Computed properties of Pt3Au2Cu4 (C2/m)

The starting structure is a calculated one from the Alexandria database (agm005629609).

The geometry is from r2SCAN (our DFT code, 500 eV cutoff) under symmetry constraints. Single-point runs followed with the hybrid HSE06 (our DFT code) and the hybrid HSE12s+SOC (our DFT code). Values from PBEsol (our DFT code) follow a separate relaxation.

Computing times, on virtual CPUs of a shared AMD EPYC server
Method | k-points | One run
r2SCAN (our DFT code) | 10×10×4 | 2.5 min on 1 CPU
r2SCAN (VASP) | 10×10×4 | not given
PBEsol (our DFT code) | 10×10×4 | 95 s on 1 CPU
r2SCAN+rVV10 (VASP) | 10×10×4 | not given
OFR2 (VASP) | 10×10×4 | not given
HSE06 (our DFT code) | 10×10×4 | 2.1 min on 12 CPUs
HSE12s+SOC (our DFT code) | 10×10×4 | 7.7 min on 16 CPUs
One run is the wall time to compute the 9-atom cell from scratch, at fixed geometry with those k-points, plus any analysis of its bands, orbitals and charges, which differs between methods.

HSE06 tends to make a metal's bands too wide and its moments too large, so a GGA is often nearer to measurement. HSE12s+SOC tends to make a metal's bands too wide and its moments too large, so a GGA is often nearer to measurement. HSE12s is a refit of the screened hybrid HSE06, with more exact exchange of half the range. The density of states is a broadened average over interpolated bands, and can be 20% or more from the value at the Fermi level itself.

Property | Method and value
Formation energy (eV/atom) | r2SCAN gives −0.100, PBEsol gives −0.076
Volume per atom (Å³) | r2SCAN gives 14.18, PBEsol gives 13.92
Bulk modulus (GPa) | PBEsol gives 207
Density of states at E_F (states/eV per atom) | r2SCAN gives 0.37, HSE06 gives 0.25, PBEsol gives 0.42, HSE12s+SOC gives 0.26
Shear modulus (GPa) | PBEsol gives 58
Debye temperature from elasticity (K) | PBEsol gives 263
Highest phonon at Γ (cm⁻¹) | PBEsol gives 215

It has no band gap in r2SCAN. It has none in HSE06 or HSE12s+SOC either.

At 0 K, PBEsol finds no imaginary vibration at the zone centre.

The crystal is monoclinic (C2/m). Its primitive cell in extended XYZ format, in Å:
9
Lattice="4.1482 -1.9639 0.0058 4.1482 1.9639 0.0058 -2.0012 0 7.8294" pbc="T T T"
Cu -0.632 0 2.651
Cu 6.928 0 5.19
Cu 2.559 0 0.869
Cu 3.736 0 6.972
Pt 0 0 0
Pt 1.92 0 3.426
Pt 4.375 0 4.415
Au 1.177 0 6.139
Au 5.118 0 1.702